Relaxed structures: RhPt2Zn4

In RhPt2Zn4, every Pt atom was replaced by Cu, Ag or Au. Each began in the structure of RhPt2Zn4, and the atoms and the lattice relaxed within its symmetry.

RhPt2Zn4 (I4/mmm), relaxed in r2SCAN (our DFT code):
{"group": "I4/mmm", "cell": {"a": 5.783, "c": 6.379}, "sites": [["Pt", "4c", 0, 0.5, 0], ["Rh", "2a", 0, 0, 0], ["Zn", "8f", 0.25, 0.25, 0.25]]}

RhPt2Zn4 (I4/mmm), relaxed in PBEsol (our DFT code):
{"group": "I4/mmm", "cell": {"a": 5.734, "c": 6.402}, "sites": [["Pt", "4c", 0, 0.5, 0], ["Rh", "2a", 0, 0, 0], ["Zn", "8f", 0.25, 0.25, 0.25]]}

RhPt2Zn4 (I4/mmm), relaxed in OFR2 (VASP):
{"group": "I4/mmm", "cell": {"a": 5.733, "c": 6.436}, "sites": [["Pt", "4c", 0, 0.5, 0], ["Rh", "2a", 0, 0, 0], ["Zn", "8f", 0.25, 0.25, 0.25]]}

RhCu2Zn4 (I4/mmm), relaxed in PBEsol (our DFT code):
{"group": "I4/mmm", "cell": {"a": 5.315, "c": 6.947}, "sites": [["Cu", "4c", 0, 0.5, 0], ["Rh", "2a", 0, 0, 0], ["Zn", "8f", 0.25, 0.25, 0.25]]}

RhCu2Zn4 (I4/mmm), relaxed in OFR2 (VASP):
{"group": "I4/mmm", "cell": {"a": 5.322, "c": 6.955}, "sites": [["Cu", "4c", 0, 0.5, 0], ["Rh", "2a", 0, 0, 0], ["Zn", "8f", 0.25, 0.25, 0.25]]}

RhAg2Zn4 (I4/mmm), relaxed in PBEsol (our DFT code):
{"group": "I4/mmm", "cell": {"a": 5.51, "c": 7.236}, "sites": [["Ag", "4c", 0, 0.5, 0], ["Rh", "2a", 0, 0, 0], ["Zn", "8f", 0.25, 0.25, 0.25]]}

RhAg2Zn4 (I4/mmm), relaxed in OFR2 (VASP):
{"group": "I4/mmm", "cell": {"a": 5.509, "c": 7.246}, "sites": [["Ag", "4c", 0, 0.5, 0], ["Rh", "2a", 0, 0, 0], ["Zn", "8f", 0.25, 0.25, 0.25]]}

RhAu2Zn4 (I4/mmm), relaxed in PBEsol (our DFT code):
{"group": "I4/mmm", "cell": {"a": 5.527, "c": 7.222}, "sites": [["Au", "4c", 0, 0.5, 0], ["Rh", "2a", 0, 0, 0], ["Zn", "8f", 0.25, 0.25, 0.25]]}

RhAu2Zn4 (I4/mmm), relaxed in OFR2 (VASP):
{"group": "I4/mmm", "cell": {"a": 5.528, "c": 7.229}, "sites": [["Au", "4c", 0, 0.5, 0], ["Rh", "2a", 0, 0, 0], ["Zn", "8f", 0.25, 0.25, 0.25]]}

RhCu2Zn4 (I4/mmm), held on the lattice of RhPt2Zn4, relaxed in r2SCAN (our DFT code):
{"group": "I4/mmm", "cell": {"a": 5.782, "c": 6.381}, "sites": [["Cu", "4c", 0, 0.5, 0], ["Rh", "2a", 0, 0, 0], ["Zn", "8f", 0.25, 0.25, 0.25]]}

RhCu2Zn4 (I4/mmm), held on the lattice of RhPt2Zn4, relaxed in PBEsol (our DFT code):
{"group": "I4/mmm", "cell": {"a": 5.734, "c": 6.402}, "sites": [["Cu", "4c", 0, 0.5, 0], ["Rh", "2a", 0, 0, 0], ["Zn", "8f", 0.25, 0.25, 0.25]]}

RhCu2Zn4 (I4/mmm), held on the lattice of RhPt2Zn4, relaxed in OFR2 (VASP):
{"group": "I4/mmm", "cell": {"a": 5.735, "c": 6.432}, "sites": [["Cu", "4c", 0, 0.5, 0], ["Rh", "2a", 0, 0, 0], ["Zn", "8f", 0.25, 0.25, 0.25]]}
